Relaxed structures: ZrTi2N3

In ZrTi2N3, one Zr atom in 4 was replaced by Nb, Mo or Hf. All runs used one cell of 24 atoms, in which the atoms and the lattice relaxed.

Nb substituting for Zr in ZrTi2N3 (P-3m1), 1 in 4, relaxed in PBEsol (VASP):
{"group": "P-3m1", "cell": {"a": 6.095, "c": 7.485}, "sites": [["N", "1a", 0, 0, 0], ["N", "2d", "1/3", "2/3", 0.6837], ["N", "3e", 0, 0.5, 0], ["N", "6i", 0.1656, 0.3313, 0.3178], ["Nb", "1b", 0, 0, 0.5], ["Ti", "2d", "1/3", "2/3", 0.1568], ["Ti", "6i", 0.1649, 0.3298, 0.839], ["Zr", "3f", 0, 0.5, 0.5]]}

Mo substituting for Zr in ZrTi2N3 (P-3m1), 1 in 4, relaxed in PBEsol (VASP):
{"group": "P-3m1", "cell": {"a": 6.071, "c": 7.503}, "sites": [["Mo", "1b", 0, 0, 0.5], ["N", "1a", 0, 0, 0], ["N", "2d", "1/3", "2/3", 0.6832], ["N", "3e", 0, 0.5, 0], ["N", "6i", 0.1662, 0.3324, 0.3173], ["Ti", "2d", "1/3", "2/3", 0.1516], ["Ti", "6i", 0.1641, 0.3281, 0.8371], ["Zr", "3f", 0, 0.5, 0.5]]}

Hf substituting for Zr in ZrTi2N3 (P-3m1), 1 in 4, relaxed in PBEsol (VASP):
{"group": "P-3m1", "cell": {"a": 6.126, "c": 7.469}, "sites": [["Hf", "1b", 0, 0, 0.5], ["N", "1a", 0, 0, 0], ["N", "2d", "1/3", "2/3", 0.6836], ["N", "3e", 0, 0.5, 0], ["N", "6i", 0.1646, 0.3291, 0.319], ["Ti", "2d", "1/3", "2/3", 0.1589], ["Ti", "6i", 0.1671, 0.3341, 0.8419], ["Zr", "3f", 0, 0.5, 0.5]]}
